LiTaRhTl (F-43m)

LiTaRhTl was derived from LiTaRhAl (F-43m) by replacing Al by Tl.

How was it computed?
VASP relaxed the cell in r2SCAN, with PBE PAW potentials (Li_sv, Rh_pv, Ta_pv, Tl_d), a 520 eV cutoff, Gaussian smearing of 0.02 eV. That geometry also served for the hybrid HSE06 (VASP).

Computing times, on virtual CPUs of a shared Intel Xeon server
Method | k-points | One run
r2SCAN (VASP) | 9×9×9 | not given
MS2 (GPAW) | 9×9×9 | 1.7 min on 2 CPUs
mTASK (VASP) | 9×9×9 | not given
DD-PBE0 (VASP) | 5×5×5 | not given
HSE06 (VASP) | 5×5×5 | not given
One run is the wall time to compute the 4-atom cell from scratch, at fixed geometry with those k-points, plus any analysis of its bands, orbitals and charges, which differs between methods. One run of DD-PBE0 (VASP) leaves out the run for its permittivity.

Spin-orbit coupling is left out of the gap, though the crystal holds Tl. A mobility here is the drift mobility that phonons alone allow, with no impurities, defects or alloy disorder; a Hall mobility can be 0.6 to 2 times that. It is from the Boltzmann equation at the r2SCAN geometry, with bands fitted to a separate HSE06 run and spin–orbit coupling added. The phonons and couplings are PBEsol's, as the program for them takes no meta-GGA. The phonons are adjusted to match the speeds of sound and zone-centre vibrations of r2SCAN (VASP), and PBEsol's permittivity is lowered by a rule tuned to measured ones. In tests with r2SCAN the mobility was 0.7 to 1.2 times the highest measured one for the purest crystals (Si, Ge, GaAs and InP). Across 33 crystals this ratio was typically 1.3, as it was with PBEsol, and between 0.8 and 5 in four cases out of five. A change of under about 10% can be numerical. For holes, two kinds of valley lie so close in energy that HSE06's usual error could change the mobility greatly.

Where are the atoms?
The crystal is cubic (F-43m). Its primitive cell in POSCAR format:
LiTaRhTl
1.0
0 3.1728 3.1728
3.1728 0 3.1728
3.1728 3.1728 0
Li Tl Rh Ta
1 1 1 1
Direct
0 0 0
0.25 0.25 0.25
0.5 0.5 0.5
0.75 0.75 0.75

What does the calculation predict?
Band gap (eV): r2SCAN gives 1.30, HSE06 gives 1.58
Formation energy (eV/atom): r2SCAN gives −0.158
Volume per atom (Å³): r2SCAN gives 15.97
Hole mobility at 300 K (mean over directions), in cm²/(V s): r2SCAN gives 157

In r2SCAN the gap is indirect; the valence edge is mainly Rh d and Tl p; the conduction edge is mainly Rh d and Ta d.

What is known of its stability?
At 0 K, r2SCAN finds no imaginary vibration at the zone centre.